Computed properties of TiRuPtZn (F-43m)

TiRuPtZn was modelled from TiCoNiZn (F-43m) by replacing Ni by Pt, then replacing Co by Ru.

Structure relaxed by PBEsol in our DFT code. Also run on that structure: the hybrid HSE06 (our DFT code) and the hybrid HSEsol (our DFT code). Relaxed separately: the machine-learned potential MACE-MPA-0.

Computing times, on virtual CPUs of a shared AMD EPYC server
Method | k-points | One run
PBEsol (our DFT code) | 9×9×6 | 58 s on 1 CPU
OFR2 (VASP) | 9×9×6 | not given
r2SCAN (GPAW) | 9×9×6 | not given
HSE06 (our DFT code) | 7×7×5 | 69 s on 4 CPUs
HSEsol (our DFT code) | 7×7×5 | 62 s on 4 CPUs
MACE-MPA-0 | n/a | under 1 s on 1 CPU
One run is the wall time to compute the 8-atom cell from scratch, at fixed geometry with those k-points, plus any analysis of its bands, orbitals and charges, which differs between methods.

HSE06 tends to make a metal's bands too wide and its moments too large, so a GGA is often nearer to measurement. HSEsol tends to make a metal's bands too wide and its moments too large, so a GGA is often nearer to measurement. HSEsol is HSE06's screened hybrid on PBEsol in place of PBE. The density of states is a broadened average over interpolated bands, and can be 20% or more from the value at the Fermi level itself.

Formation energy (eV/atom): PBEsol gives −0.664, MACE-MPA-0 gives −0.639
Volume per atom (Å³): PBEsol gives 13.95, MACE-MPA-0 gives 14.42
Bulk modulus (GPa): MACE-MPA-0 gives 228
Density of states within 0.4 eV of E_F (states/eV per atom): PBEsol gives 0.21, HSE06 gives 0.10, HSEsol gives 0.10

It has no band gap in PBEsol, and the states at the Fermi level are mainly Ru d, Ti d and Pt d. It has none in HSE06 or HSEsol either.

At 0 K, PBEsol finds no imaginary vibration at the zone centre.

The crystal is cubic (F-43m). Its 8-atom cell in fractional coordinates:
a, b, c = 4.289, 4.289, 6.066 Å; α, β, γ = 90°, 90°, 90°
Ti 0 0 0
Ti 0.5 0.5 0.5
Ru 0.5 0 0.75
Ru 0 0.5 0.25
Pt 0.5 0 0.25
Pt 0 0.5 0.75
Zn 0 0 0.5
Zn 0.5 0.5 0